Relaxed structures: Ti3Ag4

In Ti3Ag4, a fraction x of the Ti atoms was replaced by V. Every composition used one cell of 14 atoms with 6 of these sites, and the atoms and the lattice relaxed.

TiV2Ag4 (I4mm), spin-polarized, relaxed in r2SCAN:
{"group": "I4mm", "cell": {"a": 3.282, "c": 21.713}, "sites": [["Ag", "2a", 0, 0, 0.1438], ["Ag", "2a", 0, 0, 0.4298], ["Ag", "2a", 0, 0, 0.5698], ["Ag", "2a", 0, 0, 0.8556], ["Ti", "2a", 0, 0, 0.7179], ["V", "2a", 0, 0, 0.0002], ["V", "2a", 0, 0, 0.2828]]}

TiV2Ag4 (I4mm), spin-polarized, relaxed in PBEsol:
{"group": "I4mm", "cell": {"a": 3.23, "c": 21.132}, "sites": [["Ag", "2a", 0, 0, 0.1433], ["Ag", "2a", 0, 0, 0.4301], ["Ag", "2a", 0, 0, 0.5685], ["Ag", "2a", 0, 0, 0.856], ["Ti", "2a", 0, 0, 0.7182], ["V", "2a", 0, 0, 0.2842], ["V", "2a", 0, 0, 0.9997]]}

TiV5Ag8 (Amm2), spin-polarized, relaxed in PBEsol (doubtful):
{"group": "Amm2", "cell": {"a": 4.538, "b": 4.538, "c": 21.195}, "sites": [["Ag", "2a", 0, 0, 0.1451], ["Ag", "2a", 0, 0, 0.4312], ["Ag", "2a", 0, 0, 0.57], ["Ag", "2a", 0, 0, 0.8555], ["Ag", "2b", 0.5, 0, 0.0701], ["Ag", "2b", 0.5, 0, 0.3555], ["Ag", "2b", 0.5, 0, 0.6441], ["Ag", "2b", 0.5, 0, 0.9303], ["Ti", "2a", 0, 0, 0.2831], ["V", "2a", 0, 0, 0.0003], ["V", "2a", 0, 0, 0.7189], ["V", "2b", 0.5, 0, 0.2189], ["V", "2b", 0.5, 0, 0.5004], ["V", "2b", 0.5, 0, 0.7766]]}

V3Ag4 (Fmmm), relaxed in r2SCAN (doubtful: the cells may differ in a second way, such as a distortion that only some of them made, so their differences needn't come from the stated change):
{"group": "Fmmm", "cell": {"a": 3.098, "b": 4.427, "c": 31.932}, "sites": [["Ag", "8i", 0, 0, 0.1488], ["Ag", "8i", 0, 0, 0.4281], ["V", "4a", 0, 0, 0], ["V", "8i", 0, 0, 0.2784]]}

V3Ag4 (Fmmm), relaxed in PBEsol (doubtful: the cells may differ in a second way, such as a distortion that only some of them made, so their differences needn't come from the stated change):
{"group": "Fmmm", "cell": {"a": 3.075, "b": 4.386, "c": 31.551}, "sites": [["Ag", "8i", 0, 0, 0.1485], ["Ag", "8i", 0, 0, 0.4281], ["V", "4a", 0, 0, 0], ["V", "8i", 0, 0, 0.2788]]}
